Relaxed structures from a DFT study of interstitial C in InN (P63mc)

They can include metastable forms and reference structures, such as a clean host or a free molecule. Learned potentials proposed many of the starting structures, and made any amorphous part.

A periodic cell (CIn70N70, charge +4), relaxed in r2SCAN:
141
Lattice="10.6423 6.1444 -5.7219 3.5474 12.2887 5.7219 12.4161 -3.0722 5.7219" pbc="T T T"
N 12.404 5.021 -3.609
N 8.868 5.124 -3.561
N 10.547 8.225 -3.611
In 12.199 7.049 -3.07
In 7.093 4.112 -2.884
In 10.611 4.067 -2.864
In 8.806 7.167 -2.874
In 14.187 7.787 -1.026
N 12.27 7.057 -0.854
N 16.107 7.064 -0.842
N 17.754 4.047 -0.674
N 7.117 4.105 -0.718
N 10.62 4.061 -0.701
N 14.193 4.092 -0.699
N 8.849 7.168 -0.707
N 10.647 10.224 -0.694
N 12.438 13.267 -0.68
N 1.756 0.99 -0.628
In 5.385 5.161 -0.065
In 3.552 1.958 -0.035
In 10.647 2.033 0.018
In 14.22 2.047 0.038
In 7.134 2.073 -0.039
In 8.882 5.125 -0.007
In 12.389 5.055 -0.027
In 15.991 5.062 -0.019
In 19.509 5.114 -0.012
In 7.085 8.197 -0.011
In 10.619 8.176 -0.032
In 17.749 8.189 -0.008
In 8.842 11.259 0.004
In 14.19 14.321 0.026
N 14.194 9.798 0.072
In 12.256 11.322 0.116
In 16.131 11.334 0.135
C 14.191 9.1 1.108
N 7.191 2.088 2.121
N 5.36 5.127 2.149
N 12.424 5.135 2.137
N 15.936 5.152 2.144
N 10.638 8.208 2.133
N 14.187 8.418 2.131
N 17.707 2.045 2.208
N 10.668 2.057 2.176
N 14.215 2.056 2.215
N 1.742 5.122 2.162
N 8.883 5.128 2.163
N 19.472 5.139 2.157
N 7.082 8.177 2.158
N 17.731 8.231 2.157
N 21.282 8.206 2.182
N 8.874 11.255 2.175
N 12.389 11.307 2.24
N 19.506 11.257 2.173
N 10.617 14.347 2.176
N 14.193 14.308 2.186
N 17.771 14.336 2.158
In 3.553 4.095 2.324
N 15.999 11.321 2.26
N 3.553 1.954 2.377
In 5.546 0.905 2.668
In 17.721 4.1 2.843
In 7.089 10.223 2.836
In 8.921 1.028 2.886
In 12.426 1.037 2.868
In 15.961 1.012 2.935
In 7.123 4.104 2.858
In 10.64 4.09 2.862
In 14.184 4.11 2.859
In 12.264 7.102 2.897
In 16.106 7.115 2.907
In 5.314 7.172 2.861
In 8.848 7.168 2.851
In 19.52 7.176 2.855
In 23.036 7.165 2.856
In 10.625 10.229 2.896
In 21.281 10.246 2.881
In 17.767 10.251 2.935
In 8.87 13.296 2.88
In 19.521 13.295 2.885
In 12.382 13.384 2.891
In 16.012 13.401 2.918
In 17.748 16.374 2.852
In 14.192 10.662 3.147
N 10.624 -2.067 5.018
N 8.874 1.028 5.046
N 12.394 1.036 5.028
N 7.087 4.087 5.029
N 10.654 4.103 5.027
N 14.185 4.121 5.021
N 17.719 4.123 5.01
N 5.302 7.127 5.035
N 8.875 7.153 5.017
N 12.433 7.176 5.012
N 15.951 7.184 5.024
N 19.496 7.17 5.025
N 3.522 10.196 5.019
N 7.091 10.202 4.998
N 10.663 10.205 5.041
N 12.432 13.292 5.041
N 23.065 13.291 5.049
N 17.752 10.241 5.086
N 21.287 10.232 5.052
N 8.896 13.28 5.079
N 15.985 13.317 5.076
N 19.515 13.295 5.053
N 15.964 0.996 5.196
N 14.198 10.282 5.19
In 12.37 -1.011 5.666
In 10.634 2.061 5.737
In 14.128 2.085 5.672
In 8.895 5.116 5.73
In 12.417 5.123 5.743
In 15.954 5.122 5.732
In 7.111 8.178 5.716
In 10.638 8.17 5.745
In 14.187 8.195 5.744
In 5.307 11.189 5.672
In 8.867 11.195 5.683
In 23.054 11.26 5.728
In 24.833 14.331 5.716
In 17.739 8.197 5.754
In 12.362 11.281 5.808
In 16.024 11.292 5.82
In 19.529 11.265 5.778
In 21.289 14.3 5.75
N 8.896 11.171 7.842
N 12.421 5.105 7.906
N 15.958 5.102 7.893
N 10.655 8.148 7.898
N 14.183 8.179 7.894
N 17.725 8.181 7.914
N 12.399 11.267 7.949
N 15.975 11.264 7.966
N 19.509 11.261 7.962
In 14.191 4.094 8.591
In 12.424 7.149 8.605
In 15.948 7.152 8.582
In 10.661 10.175 8.609
In 14.183 10.226 8.58
In 17.737 10.218 8.621

A periodic cell (CIn70N70, charge +2), relaxed in r2SCAN:
141
Lattice="10.6423 6.1444 -5.7219 3.5474 12.2887 5.7219 12.4161 -3.0722 5.7219" pbc="T T T"
N 8.876 5.12 -3.58
N 12.413 5.109 -3.559
N 10.649 8.197 -3.579
In 7.109 4.09 -2.895
In 8.882 7.169 -2.897
In 12.412 7.168 -2.889
In 10.637 4.132 -2.819
N 1.771 1.005 -0.707
N 7.131 4.079 -0.729
N 10.639 4.096 -0.67
N 14.191 4.098 -0.682
N 17.735 4.095 -0.693
N 12.4 7.145 -0.722
N 8.904 7.157 -0.732
N 15.964 7.159 -0.699
N 10.651 10.241 -0.71
N 14.163 10.212 -0.73
N 12.346 13.305 -0.716
C 15.682 13.447 -0.531
In 5.322 5.036 -0.115
In 7.168 8.233 -0.113
In 3.536 2.035 -0.019
In 10.644 2.043 -0.01
In 14.182 2.044 -0.018
In 7.105 2.051 0.002
In 8.869 5.128 -0.002
In 12.411 5.114 0.002
In 15.968 5.111 0.011
In 19.511 5.11 0
In 14.157 8.133 -0.027
In 17.782 8.111 -0.023
In 10.654 8.196 -0.018
In 8.881 11.272 -0.019
In 12.408 11.263 0
In 15.981 10.832 0.114
In 13.831 14.532 0.15
N 14.18 2.045 2.144
N 5.324 5.053 2.076
N 7.158 8.225 2.077
N 14.194 8.205 2.138
N 17.739 8.203 2.142
N 21.295 8.194 2.143
N 10.641 14.331 2.145
N 5.317 -1.033 2.151
N 3.549 2.037 2.152
N 7.097 2.037 2.167
N 10.643 2.047 2.157
N 17.736 2.051 2.187
N 1.778 5.123 2.153
N 8.861 5.126 2.169
N 12.411 5.124 2.163
N 15.967 5.119 2.185
N 19.505 5.118 2.179
N 10.658 8.193 2.151
N 8.878 11.271 2.152
N 12.418 11.267 2.161
N 15.963 11.256 2.179
N 19.508 11.269 2.157
N 17.75 14.34 2.184
N 14.146 14.357 2.239
In 5.353 7.152 2.259
In 8.878 1.013 2.841
In 12.414 1.022 2.847
In 15.945 1.014 2.824
In 3.541 4.087 2.813
In 7.1 4.085 2.834
In 10.64 4.093 2.846
In 14.178 4.087 2.833
In 8.888 7.171 2.835
In 12.429 7.167 2.844
In 15.966 7.182 2.83
In 19.52 7.182 2.825
In 23.061 7.167 2.84
In 10.641 10.236 2.845
In 21.289 10.236 2.832
In 7.104 10.25 2.82
In 8.864 13.318 2.843
In 15.948 13.322 2.833
In 5.322 1.017 2.85
In 17.737 4.097 2.884
In 14.163 10.231 2.883
In 17.765 10.231 2.881
In 12.376 13.293 2.9
In 19.54 13.294 2.89
In 17.734 16.413 2.888
N 5.943 6.833 4.594
N 10.643 -2.022 5.011
N 8.905 0.994 5.009
N 12.426 1.023 5.011
N 15.936 0.999 4.991
N 7.147 4.024 5.006
N 10.641 4.094 5.015
N 14.171 4.083 5
N 8.974 7.16 5.008
N 12.473 7.157 5.009
N 15.977 7.192 4.997
N 19.522 7.203 4.989
N 10.643 10.238 5.017
N 14.188 10.243 5.034
N 17.726 10.24 5.03
N 21.248 10.235 4.998
N 3.525 10.284 5.009
N 7.111 10.276 4.998
N 8.877 13.342 5.01
N 12.414 13.302 5.05
N 15.961 13.312 4.992
N 19.514 13.312 5.042
N 23.051 13.318 5.028
N 17.744 4.092 5.106
In 15.907 5.152 5.633
In 12.424 -1.018 5.698
In 10.658 2.044 5.698
In 14.189 2.045 5.701
In 8.882 5.113 5.716
In 12.411 5.114 5.705
In 10.748 8.196 5.715
In 14.216 8.199 5.722
In 17.747 8.192 5.709
In 5.317 11.263 5.724
In 8.906 11.324 5.705
In 12.415 11.259 5.727
In 15.959 11.273 5.713
In 19.495 11.26 5.717
In 22.98 11.267 5.702
In 21.28 14.347 5.734
In 24.8 14.393 5.7
In 7.49 8.391 5.839
N 15.944 5.13 7.839
N 12.418 5.125 7.876
N 10.643 8.192 7.881
N 14.193 8.189 7.889
N 17.739 8.184 7.88
N 12.409 11.253 7.887
N 15.962 11.264 7.878
N 19.504 11.254 7.878
In 14.185 4.092 8.555
In 12.419 7.168 8.579
In 15.968 7.168 8.56
In 10.639 10.238 8.583
In 14.189 10.244 8.566
In 17.73 10.236 8.568

A periodic cell (CIn36N36, charge +2), relaxed in r2SCAN:
73
Lattice="10.6423 0 0 5.3212 9.2165 0 0 0 11.4437" pbc="T T T"
In 10.64 2.044 0.007
In 3.493 2.073 0.021
In 7.143 2.073 0.018
In 8.869 5.059 0.039
In 7.047 8.222 0.036
In 10.646 8.18 0.035
In 14.234 8.216 0.046
In 12.415 5.063 0.051
N 10.634 2.043 2.171
N 3.495 2.077 2.16
N 7.126 2.074 2.156
N 5.314 5.121 2.166
N 8.861 5.079 2.179
N 12.406 5.087 2.193
N 7.048 8.211 2.178
N 10.627 8.2 2.235
N 14.207 8.207 2.19
In 5.311 1.113 2.725
In 8.794 7.131 2.756
In 12.457 7.138 2.777
In 1.754 1.031 2.881
In 8.869 1.032 2.877
In 3.549 4.104 2.887
In 7.078 4.101 2.888
In 10.633 4.076 2.882
In 5.31 7.158 2.891
N 5.316 1.138 4.886
N 8.82 7.157 4.936
N 1.775 1.029 5.05
N 8.863 1.03 5.045
N 10.637 4.101 5.048
N 12.427 7.168 4.969
N 3.535 4.118 5.053
N 7.096 4.114 5.055
N 5.31 7.178 5.058
In 10.619 8.254 5.104
In 3.551 2.06 5.689
In 7.085 2.055 5.684
In 10.638 2.053 5.722
In 5.316 5.129 5.72
In 8.875 5.144 5.696
In 12.397 5.142 5.702
In 7.097 8.196 5.7
In 14.169 8.201 5.702
C 10.433 8.453 7.372
N 3.524 2.042 7.872
N 7.094 2.026 7.867
N 10.629 2.035 7.887
N 5.313 5.114 7.892
N 8.871 5.098 7.875
N 12.397 5.098 7.88
N 7.087 8.19 7.881
N 14.17 8.187 7.882
N 10.683 8.001 8.436
In 1.75 1.019 8.583
In 8.869 1.014 8.587
In 3.536 4.09 8.565
In 7.089 4.08 8.551
In 10.633 4.068 8.593
In 5.307 7.168 8.564
In 5.309 1.376 8.761
In 8.537 6.959 8.784
In 12.716 6.966 8.785
N 1.765 1.023 10.738
N 8.872 1.018 10.742
N 3.549 4.1 10.729
N 7.091 4.098 10.716
N 10.644 4.089 10.75
N 5.319 7.165 10.729
N 5.317 1.037 10.843
N 12.445 7.147 10.873
N 8.842 7.151 10.862
In 5.323 5.121 11.44

A periodic cell (CIn36N36, charge +4), relaxed in r2SCAN:
73
Lattice="10.6423 0 0 5.3212 9.2165 0 0 0 11.4437" pbc="T T T"
N 10.658 1.39 2.037
N 6.542 8.525 2.027
N 14.772 8.523 2.028
C 5.332 9.215 1.985
N 3.61 2.08 2.082
N 7.047 2.079 2.082
N 5.328 5.053 2.08
N 8.843 5.106 2.121
N 12.442 5.098 2.122
N 10.636 8.219 2.124
In 5.327 1.054 2.851
In 3.578 4.081 2.851
In 7.072 4.078 2.854
In 10.64 4.258 2.893
In 9.001 7.087 2.891
In 12.255 7.074 2.899
In 2.011 1.157 3.005
In 8.648 1.152 2.998
In 5.326 6.904 2.996
N 5.327 1.032 5
N 3.556 4.098 5.001
N 7.1 4.098 5.003
N 10.647 4.087 4.99
N 8.861 7.179 4.988
N 12.431 7.178 4.99
N 1.798 1.039 5.08
N 8.855 1.038 5.076
N 5.327 7.147 5.073
In 10.647 2.053 5.74
In 8.853 5.113 5.73
In 12.445 5.11 5.732
In 7.099 8.195 5.739
In 10.646 8.226 5.731
In 14.197 8.195 5.736
In 3.59 2.074 5.766
In 7.066 2.073 5.765
In 5.327 5.081 5.763
N 3.56 2.053 7.895
N 7.081 2.053 7.896
N 10.641 2.055 7.88
N 5.322 5.098 7.893
N 8.878 5.122 7.88
N 12.407 5.122 7.881
N 7.103 8.183 7.878
N 10.642 8.182 7.88
N 14.18 8.183 7.876
In 1.783 1.026 8.511
In 8.858 1.026 8.514
In 5.32 7.151 8.509
In 5.321 1.019 8.568
In 3.544 4.096 8.566
In 7.1 4.096 8.565
In 10.642 4.094 8.572
In 8.87 7.165 8.568
In 12.414 7.166 8.569
N 1.799 1.034 10.677
N 5.33 1.022 10.725
N 8.861 1.034 10.679
N 3.553 4.099 10.723
N 7.107 4.098 10.722
N 5.33 7.149 10.673
N 10.65 4.087 10.78
N 8.872 7.171 10.773
N 12.43 7.173 10.776
In 10.652 2.014 11.262
In 7.076 8.208 11.254
In 14.226 8.207 11.257
In 3.561 2.053 11.352
In 7.098 2.054 11.352
In 5.33 5.113 11.351
In 8.859 5.111 11.378
In 12.442 5.11 11.378
In 10.649 8.215 11.38

A periodic cell (CIn36N36, charge +4), relaxed in HSE06:
73
Lattice="10.6423 0 0 5.3212 9.2165 0 0 0 11.4437" pbc="T T T"
In 8.869 5.133 0.015
In 5.443 5.191 0.008
In 12.299 5.193 0.011
In 14.194 8.213 0.005
N 7.152 2.063 2.099
N 10.581 2.067 2.101
N 7.072 8.091 2.104
N 10.66 8.088 2.105
N 5.351 5.098 2.176
N 8.864 5.099 2.179
N 12.379 5.101 2.183
N 14.187 8.17 2.174
N 3.549 1.95 2.348
In 3.544 4.088 2.301
In 1.57 0.893 2.667
In 5.521 0.889 2.664
In 8.865 7.142 2.837
In 8.867 1.002 2.851
In 7.109 4.071 2.864
In 10.619 4.073 2.865
In 5.296 7.131 2.868
In 12.436 7.133 2.871
In 3.552 1.653 4.685
N 1.645 0.913 4.866
N 5.457 0.908 4.865
N 8.873 1.012 5.016
N 7.073 4.073 5.033
N 10.662 4.077 5.033
N 5.288 7.097 5.038
N 12.452 7.099 5.04
N 8.869 7.161 5.006
In 7.104 2.028 5.695
In 10.638 2.033 5.695
In 8.868 5.109 5.694
In 7.082 8.144 5.688
In 10.658 8.142 5.69
In 14.192 8.192 5.713
N 3.534 3.639 5.81
In 5.463 5.163 5.855
In 12.272 5.166 5.857
C 3.537 2.958 6.852
N 7.086 2.087 7.86
N 10.651 2.09 7.861
N 3.556 2.288 7.883
N 8.864 5.141 7.851
N 7.12 8.244 7.852
N 10.616 8.241 7.852
N 14.189 8.224 7.869
N 5.327 5.178 7.984
N 12.404 5.177 7.99
In 8.868 1.049 8.543
In 1.636 0.991 8.616
In 5.458 0.988 8.612
In 7.123 4.121 8.595
In 10.605 4.124 8.599
In 8.866 7.174 8.556
In 5.333 7.262 8.578
In 12.402 7.262 8.579
In 3.544 4.506 8.922
N 8.874 1.018 10.696
N 7.12 4.106 10.736
N 10.621 4.109 10.74
N 5.311 7.193 10.727
N 8.871 7.159 10.71
N 12.434 7.193 10.729
N 1.776 1.032 10.75
N 5.325 1.03 10.75
N 3.548 4.123 11.016
In 3.552 1.982 11.423
In 7.142 2.072 11.395
In 10.603 2.075 11.397
In 7.107 8.16 11.395
In 10.636 8.158 11.394

A periodic cell (CIn36N36, charge +3, net moment 1 μB), relaxed in HSE06:
73
Lattice="10.6423 0 0 5.3212 9.2165 0 0 0 11.4437" pbc="T T T"
N 1.507 0.877 0.046
In 3.529 2.04 0.106
C 1.029 0.603 1.314
N 10.877 1.547 1.946
N 6.774 8.661 1.944
N 7.193 2.068 2.136
N 8.895 5.122 2.12
N 12.453 5.105 2.135
N 5.393 5.192 2.135
N 10.652 8.224 2.136
N 14.147 8.165 2.118
N 3.656 2.107 2.25
In 8.882 0.947 2.84
In 5.265 7.216 2.838
In 12.416 7.162 2.844
In 5.439 1.041 2.867
In 7.116 4.105 2.851
In 3.626 4.184 2.867
In 10.692 4.222 2.859
In 9.026 7.121 2.866
In 2.104 1.203 3.314
N 5.35 1.024 5.016
N 8.885 1.021 4.985
N 3.566 4.119 5.016
N 7.101 4.096 5.001
N 10.658 4.085 4.978
N 5.328 7.179 4.984
N 8.872 7.179 4.978
N 12.408 7.161 4.996
N 1.816 1.043 5.351
In 7.116 2.057 5.703
In 10.566 2.086 5.733
In 5.343 5.131 5.703
In 8.861 5.11 5.682
In 12.443 5.129 5.713
In 7.093 8.1 5.733
In 10.666 8.208 5.715
In 14.181 8.184 5.687
In 3.711 2.141 5.804
N 8.852 5.108 7.833
N 14.173 8.179 7.839
N 7.061 2.041 7.863
N 3.563 2.056 7.947
N 10.594 2.059 7.931
N 5.303 5.091 7.863
N 12.423 5.113 7.867
N 7.083 8.14 7.93
N 10.641 8.197 7.869
In 1.761 1.013 8.114
In 8.798 0.986 8.525
In 7.081 4.085 8.546
In 10.637 4.146 8.515
In 5.258 7.122 8.527
In 8.91 7.134 8.518
In 12.407 7.16 8.546
In 5.321 1.005 8.606
In 3.534 4.104 8.606
N 8.777 1.002 10.693
N 7.078 4.086 10.718
N 10.637 4.173 10.691
N 5.259 7.103 10.695
N 8.928 7.129 10.695
N 12.411 7.165 10.712
N 5.237 1.019 10.773
N 3.503 4.028 10.773
In 10.433 2.18 11.18
In 7.103 7.953 11.189
In 7.035 2.05 11.416
In 5.295 5.07 11.416
In 8.84 5.105 11.392
In 12.424 5.139 11.412
In 10.663 8.189 11.413
In 14.169 8.18 11.4

A periodic cell (CIn36N36, charge +2), relaxed in HSE06:
73
Lattice="10.6423 0 0 5.3212 9.2165 0 0 0 11.4437" pbc="T T T"
In 12.389 5.157 0.015
In 10.634 8.201 0.009
In 14.164 8.215 0.014
In 7.086 7.825 0.14
In 3.874 2.263 0.172
In 10.305 2.284 0.205
N 5.286 5.134 2.145
N 3.53 2.071 2.237
N 7.057 2.065 2.155
N 8.827 5.136 2.158
N 12.379 5.141 2.172
N 7.061 8.205 2.212
N 10.615 8.205 2.165
N 14.152 8.212 2.168
N 10.569 2.089 2.287
In 5.325 1.01 2.895
In 8.789 1.017 2.909
In 1.728 1.051 2.885
In 7.056 4.111 2.866
In 3.507 4.159 2.892
In 10.605 4.169 2.914
In 5.248 7.168 2.877
In 8.873 7.17 2.881
In 12.385 7.185 2.874
N 5.323 1.027 5.036
N 3.52 4.143 5.034
N 7.067 4.112 5.031
N 5.265 7.166 5.018
N 8.872 7.167 5.021
N 12.391 7.188 5.038
N 1.749 1.039 5.079
N 8.817 1.029 5.051
N 10.616 4.146 5.054
In 3.579 2.097 5.639
In 10.564 2.098 5.649
In 7.068 8.134 5.615
In 7.068 2.075 5.745
In 5.301 5.133 5.734
In 8.831 5.135 5.739
In 12.391 5.154 5.744
In 10.625 8.204 5.739
In 14.155 8.204 5.739
N 3.553 2.073 7.821
N 10.597 2.071 7.841
N 7.063 8.129 7.782
N 7.07 2.055 7.911
N 5.289 5.121 7.9
N 8.838 5.122 7.902
N 12.386 5.132 7.909
N 10.61 8.202 7.907
N 14.162 8.205 7.907
In 1.755 1.002 8.001
In 5.29 7.174 8.546
In 5.292 1.031 8.562
In 8.85 1.034 8.567
In 3.511 4.101 8.553
In 7.064 4.104 8.579
In 10.616 4.106 8.565
In 8.837 7.174 8.556
In 12.388 7.181 8.589
N 2.099 0.59 10.29
N 5.326 1.033 10.745
N 3.516 4.127 10.737
N 10.614 4.152 10.742
N 5.287 7.184 10.731
N 8.878 7.156 10.737
N 8.859 1.045 10.751
N 7.066 4.112 10.755
N 12.403 7.192 10.756
C 1.639 1.367 11.037
In 7.087 2.061 11.434
In 5.291 5.145 11.425
In 8.845 5.135 11.436

A periodic cell (CIn36N36, charge +4), relaxed in DD-RSH-CAM:
73
Lattice="10.6423 0 0 5.3212 9.2165 0 0 0 11.4437" pbc="T T T"
In 8.87 5.132 0.011
In 5.443 5.193 -0.001
In 12.298 5.194 0.001
In 14.194 8.211 0.003
N 7.152 2.061 2.101
N 10.579 2.064 2.103
N 7.071 8.091 2.108
N 10.661 8.09 2.109
N 5.352 5.098 2.165
N 8.864 5.099 2.176
N 12.377 5.101 2.171
N 14.187 8.165 2.173
In 3.544 4.086 2.296
N 3.548 1.951 2.358
In 1.573 0.894 2.67
In 5.518 0.892 2.669
In 8.867 0.998 2.848
In 8.864 7.14 2.836
In 7.108 4.072 2.858
In 10.621 4.074 2.861
In 5.295 7.127 2.867
In 12.437 7.128 2.869
In 3.552 1.679 4.696
N 1.649 0.918 4.866
N 5.453 0.914 4.866
N 8.873 1.009 5.013
N 7.075 4.074 5.029
N 10.663 4.076 5.03
N 5.292 7.098 5.039
N 12.45 7.098 5.041
N 8.87 7.16 5.005
In 7.107 2.03 5.69
In 10.636 2.032 5.69
In 8.87 5.11 5.69
In 10.656 8.148 5.684
In 7.086 8.151 5.684
In 14.192 8.189 5.712
N 3.537 3.633 5.833
In 5.475 5.167 5.863
In 12.265 5.168 5.866
C 3.539 2.957 6.87
N 8.863 5.142 7.849
N 7.118 8.24 7.849
N 10.617 8.238 7.849
N 7.087 2.085 7.856
N 10.647 2.088 7.856
N 3.551 2.293 7.896
N 14.188 8.22 7.868
N 5.33 5.179 7.991
N 12.398 5.178 7.998
In 8.867 1.046 8.538
In 1.624 0.984 8.614
In 5.464 0.983 8.609
In 7.126 4.117 8.597
In 10.6 4.119 8.599
In 8.866 7.175 8.555
In 5.333 7.262 8.58
In 12.4 7.262 8.581
In 3.544 4.5 8.918
N 1.775 1.033 10.749
N 5.327 1.031 10.748
N 8.874 1.018 10.694
N 7.122 4.104 10.737
N 10.62 4.107 10.74
N 5.315 7.197 10.727
N 8.873 7.161 10.71
N 12.431 7.197 10.73
N 3.548 4.124 11.017
In 3.552 1.982 11.413
In 7.143 2.072 11.397
In 10.601 2.074 11.4
In 7.108 8.161 11.4
In 10.636 8.161 11.4

A periodic cell (CIn36N36, charge +3, net moment 1 μB), relaxed in DD-RSH-CAM:
73
Lattice="10.6423 0 0 5.3212 9.2165 0 0 0 11.4437" pbc="T T T"
N 1.508 0.877 0.051
In 3.528 2.039 0.111
C 1.031 0.604 1.316
N 10.881 1.546 1.947
N 6.774 8.665 1.944
N 7.193 2.068 2.136
N 8.895 5.122 2.12
N 12.453 5.106 2.135
N 5.393 5.193 2.135
N 10.653 8.224 2.136
N 14.147 8.165 2.116
N 3.658 2.108 2.255
In 8.883 0.946 2.837
In 5.265 7.217 2.835
In 12.417 7.162 2.843
In 5.439 1.041 2.866
In 7.117 4.105 2.851
In 3.627 4.184 2.866
In 10.693 4.226 2.86
In 9.029 7.12 2.866
In 2.101 1.201 3.315
N 5.353 1.024 5.015
N 8.886 1.021 4.984
N 3.567 4.121 5.016
N 7.102 4.097 5.002
N 10.658 4.086 4.978
N 5.329 7.18 4.982
N 8.873 7.179 4.979
N 12.409 7.162 4.996
N 1.818 1.044 5.358
In 7.117 2.057 5.702
In 10.566 2.087 5.733
In 5.343 5.132 5.702
In 8.861 5.11 5.682
In 12.444 5.129 5.714
In 7.093 8.1 5.732
In 10.667 8.209 5.716
In 14.182 8.185 5.687
In 3.713 2.142 5.802
N 8.851 5.108 7.834
N 14.172 8.178 7.839
N 7.06 2.041 7.863
N 3.565 2.056 7.945
N 10.592 2.059 7.931
N 5.302 5.09 7.863
N 12.423 5.112 7.869
N 7.083 8.138 7.93
N 10.64 8.197 7.87
In 1.762 1.014 8.105
In 8.797 0.985 8.524
In 7.08 4.084 8.545
In 10.636 4.145 8.517
In 5.257 7.122 8.526
In 8.909 7.134 8.52
In 12.406 7.159 8.545
In 5.32 1.005 8.607
In 3.534 4.102 8.606
N 8.775 1 10.691
N 7.078 4.086 10.718
N 10.635 4.17 10.693
N 5.257 7.103 10.693
N 8.925 7.13 10.697
N 12.408 7.163 10.712
N 5.236 1.019 10.775
N 3.503 4.027 10.774
In 10.435 2.174 11.181
In 7.099 7.958 11.189
In 7.035 2.05 11.415
In 5.295 5.07 11.415
In 8.839 5.105 11.39
In 12.423 5.137 11.411
In 10.66 8.189 11.412
In 14.166 8.179 11.397

A periodic cell (CIn36N36, charge +2), relaxed in DD-RSH-CAM:
73
Lattice="10.6423 0 0 5.3212 9.2165 0 0 0 11.4437" pbc="T T T"
In 12.39 5.154 0.015
In 10.635 8.2 0.009
In 14.165 8.214 0.014
In 7.086 7.832 0.138
In 3.875 2.257 0.168
In 10.294 2.289 0.209
N 5.286 5.133 2.145
N 3.53 2.069 2.237
N 7.056 2.065 2.155
N 8.827 5.136 2.158
N 12.379 5.139 2.173
N 7.061 8.204 2.215
N 10.615 8.204 2.166
N 14.152 8.211 2.17
N 10.568 2.089 2.291
In 5.324 1.01 2.894
In 8.789 1.016 2.909
In 1.728 1.051 2.887
In 7.056 4.111 2.864
In 3.507 4.156 2.891
In 10.605 4.169 2.914
In 5.249 7.167 2.877
In 8.872 7.17 2.881
In 12.385 7.184 2.873
N 5.324 1.027 5.036
N 3.521 4.143 5.034
N 7.068 4.113 5.031
N 5.266 7.167 5.019
N 8.873 7.168 5.023
N 12.392 7.188 5.039
N 1.749 1.041 5.084
N 8.817 1.029 5.051
N 10.616 4.147 5.055
In 3.58 2.098 5.639
In 10.563 2.099 5.649
In 7.068 8.135 5.617
In 7.069 2.075 5.744
In 5.302 5.133 5.733
In 8.832 5.136 5.738
In 12.392 5.154 5.742
In 10.627 8.204 5.738
In 14.156 8.204 5.739
N 3.555 2.073 7.82
N 10.594 2.072 7.839
N 7.063 8.132 7.783
N 7.07 2.055 7.911
N 5.289 5.122 7.901
N 8.838 5.123 7.902
N 12.386 5.131 7.91
N 10.611 8.2 7.907
N 14.163 8.205 7.908
In 1.755 1.006 8.002
In 5.291 7.175 8.546
In 5.293 1.03 8.56
In 8.85 1.034 8.567
In 3.513 4.101 8.553
In 7.065 4.104 8.578
In 10.615 4.107 8.564
In 8.838 7.175 8.555
In 12.389 7.181 8.589
N 2.097 0.591 10.29
N 5.33 1.03 10.744
N 3.518 4.125 10.737
N 10.613 4.153 10.742
N 5.287 7.183 10.732
N 8.878 7.158 10.737
N 8.857 1.044 10.752
N 7.067 4.112 10.755
N 12.405 7.19 10.758
C 1.633 1.362 11.032
In 7.085 2.06 11.433
In 5.29 5.145 11.423
In 8.844 5.139 11.434
